Computed properties of LiLa2AgO2S2 (P-4m2)

This crystal was modelled from LiLa2CuO2S2 (P-4m2) by replacing Cu by Ag.

Structure relaxed by PBEsol in the program VASP. Relaxed separately: the hybrid HSE06 (VASP), the machine-learned potential SevenNet-l3i5 and r2SCAN (VASP).

Computing times, on virtual CPUs of a shared Intel Xeon server
Method | k-points | One run
PBEsol (VASP) | 7×7×3 | 2.1 min on 1 CPU
r2SCAN (VASP) | 7×7×3 | 3 min on 2 CPUs
HLE17 (VASP) | 7×7×3 | 37 min on 1 CPU
HSE06 (VASP) | 4×4×2 | 5.3 min on 16 CPUs
HSE12s (VASP) | 4×4×2 | 4 min on 16 CPUs
SevenNet-l3i5 | n/a | under 1 s on 1 CPU
One run is the wall time to compute the 8-atom cell from scratch, at fixed geometry with those k-points, plus any analysis of its bands, orbitals and charges, which differs between methods. Semilocal runs correct the energies, forces and stresses of HSE06 (VASP) and HSE12s (VASP) for a coarse k-mesh, and a single run's time leaves them out.

The formation energy's elemental references include the S8 molecule. The HSE06 k-mesh is coarse, which can put its gap about 0.05 eV off.

Band gap (eV): PBEsol gives 2.27, HSE06 gives 3.37, r2SCAN gives 2.75
Formation energy (eV/atom): PBEsol gives −2.318, HSE06 gives −2.409, SevenNet-l3i5 gives −2.253, r2SCAN gives −2.520
Volume per atom (Å³): PBEsol gives 17.51, HSE06 gives 18.18, SevenNet-l3i5 gives 18.44, r2SCAN gives 18.20
Mean static permittivity: PBEsol gives 19.3
Bulk modulus (GPa): PBEsol gives 77, SevenNet-l3i5 gives 71
Harmonic-mean electron mass (m_e): PBEsol gives 0.388, HSE06 gives 0.379, r2SCAN gives 0.427
Harmonic-mean hole mass (m_e): PBEsol gives 0.62, HSE06 gives 0.68, r2SCAN gives 0.71
Mean electronic permittivity: PBEsol gives 6.32
Shear modulus (GPa): PBEsol gives 40, SevenNet-l3i5 gives 29

In PBEsol the gap is direct; the valence edge is mainly S p and Ag d.

At 0 K, PBEsol finds no imaginary vibration at the zone centre.

The crystal is tetragonal (P-4m2). Its primitive cell in extended XYZ format, in Å:
8
Lattice="4.003 0 0 0 4.003 0 0 0 8.7396" pbc="T T T"
Li 0 0 0
O 2.002 2.002 4.37
O 0 0 4.37
S 0 2.002 7.183
S 2.002 0 1.556
Ag 2.002 2.002 0
La 0 2.002 3.136
La 2.002 0 5.603

La has 4 O at 2.35 Å.